Relaxed structures: Sc5Si2Sb

In Sc5Si2Sb, one Sc atom in 20 (4-fold site) was replaced by Zr, Lu or Ta. All runs used one cell of 32 atoms, in which the atoms and the lattice relaxed.

Zr substituting for Sc (4-fold site) in Sc5Si2Sb (Fmmm), 1 in 20, relaxed in r2SCAN:
{"group": "C2/m", "cell": {"a": 10.203, "b": 12.75, "c": 10.21, "beta": 90.01}, "sites": [["Sb", "4g", 0, 0.2492, 0], ["Sb", "4h", 0, 0.2507, 0.5], ["Sc", "2b", 0, 0.5, 0], ["Sc", "2c", 0, 0, 0.5], ["Sc", "2d", 0, 0.5, 0.5], ["Sc", "8j", 0.0883, 0.1399, 0.7526], ["Sc", "8j", 0.0897, 0.3604, 0.25], ["Sc", "8j", 0.2471, 0.1397, 0.0891], ["Sc", "8j", 0.2496, 0.1405, 0.4101], ["Si", "4i", 0.113, 0, 0.2503], ["Si", "4i", 0.1142, 0.5, 0.7499], ["Si", "4i", 0.2496, 0, 0.6135], ["Si", "4i", 0.25, 0, 0.8872], ["Zr", "2a", 0, 0, 0]]}

Zr substituting for Sc (4-fold site) in Sc5Si2Sb (Fmmm), 1 in 20, relaxed in PBEsol:
{"group": "C2/m", "cell": {"a": 10.087, "b": 12.631, "c": 10.087, "beta": 90.0}, "sites": [["Sb", "4g", 0, 0.2491, 0], ["Sb", "4h", 0, 0.2503, 0.5], ["Sc", "2b", 0, 0.5, 0], ["Sc", "2c", 0, 0, 0.5], ["Sc", "2d", 0, 0.5, 0.5], ["Sc", "8j", 0.0865, 0.1404, 0.7521], ["Sc", "8j", 0.0873, 0.3593, 0.25], ["Sc", "8j", 0.2479, 0.1404, 0.0868], ["Sc", "8j", 0.2499, 0.1412, 0.4125], ["Si", "4i", 0.1166, 0, 0.2499], ["Si", "4i", 0.1172, 0.5, 0.75], ["Si", "4i", 0.2498, 0, 0.6169], ["Si", "4i", 0.2498, 0, 0.8837], ["Zr", "2a", 0, 0, 0]]}

Zr substituting for Sc (4-fold site) in Sc5Si2Sb (Fmmm), 1 in 20, relaxed in HSE06:
{"group": "C2/m", "cell": {"a": 10.226, "b": 12.67, "c": 10.241, "beta": 90.0}, "sites": [["Sb", "4g", 0, 0.2485, 0], ["Sb", "4h", 0, 0.2512, 0.5], ["Sc", "2b", 0, 0.5, 0], ["Sc", "2c", 0, 0, 0.5], ["Sc", "2d", 0, 0.5, 0.5], ["Sc", "8j", 0.0915, 0.1409, 0.2468], ["Sc", "8j", 0.0935, 0.3605, 0.7504], ["Sc", "8j", 0.2462, 0.1403, 0.9067], ["Sc", "8j", 0.249, 0.1407, 0.5934], ["Si", "4i", 0.1069, 0, 0.7494], ["Si", "4i", 0.1094, 0.5, 0.2506], ["Si", "4i", 0.2496, 0, 0.3912], ["Si", "4i", 0.2497, 0, 0.1069], ["Zr", "2a", 0, 0, 0]]}

Lu substituting for Sc (4-fold site) in Sc5Si2Sb (Fmmm), 1 in 20, relaxed in r2SCAN:
{"group": "C2/m", "cell": {"a": 10.279, "b": 12.651, "c": 10.295, "beta": 90.0}, "sites": [["Lu", "2a", 0, 0, 0], ["Sb", "4g", 0, 0.251, 0], ["Sb", "4h", 0, 0.2497, 0.5], ["Sc", "2b", 0, 0.5, 0], ["Sc", "2c", 0, 0, 0.5], ["Sc", "2d", 0, 0.5, 0.5], ["Sc", "8j", 0.0906, 0.3596, 0.2504], ["Sc", "8j", 0.0926, 0.1402, 0.7485], ["Sc", "8j", 0.2484, 0.359, 0.9066], ["Sc", "8j", 0.2496, 0.3591, 0.5915], ["Si", "4i", 0.1105, 0.5, 0.7491], ["Si", "4i", 0.1116, 0, 0.2525], ["Si", "4i", 0.2474, 0.5, 0.1107], ["Si", "4i", 0.2491, 0.5, 0.3904]]}

Lu substituting for Sc (4-fold site) in Sc5Si2Sb (Fmmm), 1 in 20, relaxed in PBEsol:
{"group": "C2/m", "cell": {"a": 10.144, "b": 12.572, "c": 10.144, "beta": 90.0}, "sites": [["Lu", "2a", 0, 0, 0], ["Sb", "4g", 0, 0.2511, 0], ["Sb", "4h", 0, 0.2498, 0.5], ["Sc", "2b", 0, 0.5, 0], ["Sc", "2c", 0, 0, 0.5], ["Sc", "2d", 0, 0.5, 0.5], ["Sc", "8j", 0.0877, 0.3587, 0.2504], ["Sc", "8j", 0.0894, 0.1412, 0.7488], ["Sc", "8j", 0.2488, 0.3584, 0.9101], ["Sc", "8j", 0.2496, 0.3584, 0.588], ["Si", "4i", 0.1153, 0.5, 0.7491], ["Si", "4i", 0.1165, 0, 0.2527], ["Si", "4i", 0.2474, 0.5, 0.1162], ["Si", "4i", 0.2491, 0.5, 0.385]]}

Lu substituting for Sc (4-fold site) in Sc5Si2Sb (Fmmm), 1 in 20, relaxed in HSE06:
{"group": "C2/m", "cell": {"a": 10.309, "b": 12.582, "c": 10.336, "beta": 90.01}, "sites": [["Lu", "2a", 0, 0, 0], ["Sb", "4g", 0, 0.2515, 0], ["Sb", "4h", 0, 0.2496, 0.5], ["Sc", "2b", 0, 0.5, 0], ["Sc", "2c", 0, 0, 0.5], ["Sc", "2d", 0, 0.5, 0.5], ["Sc", "8j", 0.0934, 0.3595, 0.2505], ["Sc", "8j", 0.0959, 0.1402, 0.7483], ["Sc", "8j", 0.2481, 0.3585, 0.9028], ["Sc", "8j", 0.2493, 0.3588, 0.5948], ["Si", "4i", 0.1061, 0.5, 0.7488], ["Si", "4i", 0.107, 0, 0.2535], ["Si", "4i", 0.2465, 0.5, 0.1057], ["Si", "4i", 0.2489, 0.5, 0.3952]]}

Ta substituting for Sc (4-fold site) in Sc5Si2Sb (Fmmm), 1 in 20, relaxed in r2SCAN:
{"group": "C2/m", "cell": {"a": 10.087, "b": 12.906, "c": 10.085, "beta": 90.0}, "sites": [["Sb", "4g", 0, 0.2489, 0], ["Sb", "4h", 0, 0.2508, 0.5], ["Sc", "2b", 0, 0.5, 0], ["Sc", "2c", 0, 0, 0.5], ["Sc", "2d", 0, 0.5, 0.5], ["Sc", "8j", 0.0839, 0.1383, 0.7559], ["Sc", "8j", 0.0888, 0.3603, 0.2491], ["Sc", "8j", 0.2442, 0.1385, 0.0843], ["Sc", "8j", 0.2492, 0.14, 0.4109], ["Si", "4i", 0.1148, 0, 0.2461], ["Si", "4i", 0.1169, 0.5, 0.7518], ["Si", "4i", 0.2462, 0, 0.8855], ["Si", "4i", 0.2483, 0, 0.6166], ["Ta", "2a", 0, 0, 0]]}

Ta substituting for Sc (4-fold site) in Sc5Si2Sb (Fmmm), 1 in 20, relaxed in PBEsol:
{"group": "C2/m", "cell": {"a": 9.997, "b": 12.728, "c": 9.994, "beta": 90.0}, "sites": [["Sb", "4g", 0, 0.2478, 0], ["Sb", "4h", 0, 0.2504, 0.5], ["Sc", "2b", 0, 0.5, 0], ["Sc", "2c", 0, 0, 0.5], ["Sc", "2d", 0, 0.5, 0.5], ["Sc", "8j", 0.0833, 0.139, 0.2451], ["Sc", "8j", 0.0874, 0.3592, 0.7509], ["Sc", "8j", 0.2455, 0.1395, 0.9165], ["Sc", "8j", 0.2495, 0.1408, 0.5878], ["Si", "4i", 0.1168, 0, 0.7543], ["Si", "4i", 0.1184, 0.5, 0.2483], ["Si", "4i", 0.246, 0, 0.1162], ["Si", "4i", 0.2487, 0, 0.3816], ["Ta", "2a", 0, 0, 0]]}

Ta substituting for Sc (4-fold site) in Sc5Si2Sb (Fmmm), 1 in 20, relaxed in HSE06:
{"group": "C2/m", "cell": {"a": 10.13, "b": 12.757, "c": 10.134, "beta": 90.01}, "sites": [["Sb", "4g", 0, 0.2477, 0], ["Sb", "4h", 0, 0.2514, 0.5], ["Sc", "2b", 0, 0.5, 0], ["Sc", "2c", 0, 0, 0.5], ["Sc", "2d", 0, 0.5, 0.5], ["Sc", "8j", 0.0882, 0.1399, 0.7563], ["Sc", "8j", 0.0935, 0.3599, 0.2489], ["Sc", "8j", 0.2431, 0.1397, 0.0896], ["Sc", "8j", 0.2486, 0.141, 0.4063], ["Si", "4i", 0.1085, 0, 0.2467], ["Si", "4i", 0.1113, 0.5, 0.7514], ["Si", "4i", 0.2463, 0, 0.8917], ["Si", "4i", 0.2482, 0, 0.6109], ["Ta", "2a", 0, 0, 0]]}
